Relaxed structures: Sc3SeS2

In Sc3SeS2, a fraction x of the S atoms was replaced by Te. Every composition used one cell of 12 atoms with 4 of these sites, and the atoms and the lattice relaxed.

Sc3SeS2 (C2/m), relaxed in r2SCAN (VASP):
{"group": "C2/m", "cell": {"a": 6.49, "b": 11.268, "c": 3.747, "beta": 125.24}, "sites": [["S", "4h", 0, 0.1631, 0.5], ["Sc", "2a", 0, 0, 0], ["Sc", "4g", 0, 0.3195, 0], ["Se", "2d", 0, 0.5, 0.5]]}

Sc3SeS2 (C2/m), relaxed in PBEsol (VASP):
{"group": "C2/m", "cell": {"a": 6.408, "b": 11.137, "c": 3.697, "beta": 125.21}, "sites": [["S", "4h", 0, 0.1627, 0.5], ["Sc", "2a", 0, 0, 0], ["Sc", "4g", 0, 0.3195, 0], ["Se", "2d", 0, 0.5, 0.5]]}

Sc6Se2TeS3 (C2), relaxed in PBEsol (VASP):
{"group": "C2", "cell": {"a": 6.525, "b": 11.393, "c": 6.565, "beta": 109.4}, "sites": [["S", "2a", 0, 0.0892, 0], ["S", "2b", 0, 0.576, 0.5], ["S", "2b", 0, 0.9111, 0.5], ["Sc", "4c", 0.2241, 0.7352, 0.7239], ["Sc", "4c", 0.2283, 0.9333, 0.2669], ["Sc", "4c", 0.2312, 0.0821, 0.7196], ["Se", "2a", 0, 0.7492, 0], ["Se", "2b", 0, 0.2621, 0.5], ["Te", "2a", 0, 0.4113, 0]]}

Sc3SeTeS (C2/c), relaxed in PBEsol (VASP):
{"group": "C2/c", "cell": {"a": 6.787, "b": 11.521, "c": 6.603, "beta": 108.99}, "sites": [["S", "4e", 0, 0.092, 0.25], ["Sc", "4d", 0.25, 0.25, 0.5], ["Sc", "8f", 0.1917, 0.08, 0.9828], ["Se", "4e", 0, 0.2649, 0.75], ["Te", "4e", 0, 0.4279, 0.25]]}

Sc6Se2Te3S (C2), relaxed in PBEsol (VASP):
{"group": "C2", "cell": {"a": 6.875, "b": 11.781, "c": 6.824, "beta": 109.25}, "sites": [["S", "2b", 0, 0.5818, 0.5], ["Sc", "4c", 0.2108, 0.4278, 0.7131], ["Sc", "4c", 0.2109, 0.5955, 0.2691], ["Sc", "4c", 0.2171, 0.7295, 0.7223], ["Se", "2a", 0, 0.7581, 0], ["Se", "2b", 0, 0.2463, 0.5], ["Te", "2a", 0, 0.0776, 0], ["Te", "2a", 0, 0.4069, 0], ["Te", "2b", 0, 0.9237, 0.5]]}

Sc3SeTe2 (C2/m), relaxed in r2SCAN (VASP):
{"group": "C2/m", "cell": {"a": 7.007, "b": 12.384, "c": 4.072, "beta": 125.52}, "sites": [["Sc", "2a", 0, 0, 0], ["Sc", "4g", 0, 0.3622, 0], ["Se", "2d", 0, 0.5, 0.5], ["Te", "4h", 0, 0.1743, 0.5]]}

Sc3SeTe2 (C2/m), relaxed in PBEsol (VASP):
{"group": "C2/m", "cell": {"a": 6.896, "b": 12.27, "c": 3.99, "beta": 125.34}, "sites": [["Sc", "2a", 0, 0, 0], ["Sc", "4g", 0, 0.3613, 0], ["Se", "2d", 0, 0.5, 0.5], ["Te", "4h", 0, 0.1758, 0.5]]}
